Relaxed structures: CsPbF3

In CsPbF3, a fraction x of the F atoms was replaced by Cl. Every composition used one cell of 10 atoms with 6 of these sites, and the atoms and the lattice relaxed.

CsPbCl2F (Cmmm), unstable to distortion according to a learned potential, relaxed in PBE (VASP) (doubtful):
{"group": "Cmmm", "cell": {"a": 9.579, "b": 11.652, "c": 5.835}, "sites": [["Cl", "4f", 0.25, 0.25, 0.5], ["Cl", "4g", 0.2341, 0, 0], ["Cs", "2c", 0, 0.5, 0.5], ["Cs", "2d", 0, 0, 0.5], ["F", "4i", 0, 0.2675, 0], ["Pb", "4e", 0.25, 0.25, 0]]}
